Relaxed structures: CrAuO2

In CrAuO2 at 10 GPa, every Au atom was replaced by Na, Cu or Rb. Each began in the structure of CrAuO2, and the atoms and the lattice relaxed at 10 GPa within its symmetry.

CrNaO2 (R-3m), at 10 GPa, spin-polarized, relaxed in PBEsol:
{"group": "R-3m", "cell": {"a": 2.922, "c": 18.283}, "sites": [["Cr", "3b", 0, 0, 0.5], ["Na", "3a", 0, 0, 0], ["O", "6c", 0, 0, 0.1123]]}

CrCuO2 (R-3m), at 10 GPa, spin-polarized, relaxed in PBEsol:
{"group": "R-3m", "cell": {"a": 2.89, "c": 16.86}, "sites": [["Cr", "3b", 0, 0, 0.5], ["Cu", "3a", 0, 0, 0], ["O", "6c", 0, 0, 0.1072]]}

CrRbO2 (R-3m), at 10 GPa, spin-polarized, relaxed in PBEsol:
{"group": "R-3m", "cell": {"a": 3.006, "c": 20.187}, "sites": [["Cr", "3b", 0, 0, 0.5], ["O", "6c", 0, 0, 0.1196], ["Rb", "3a", 0, 0, 0]]}
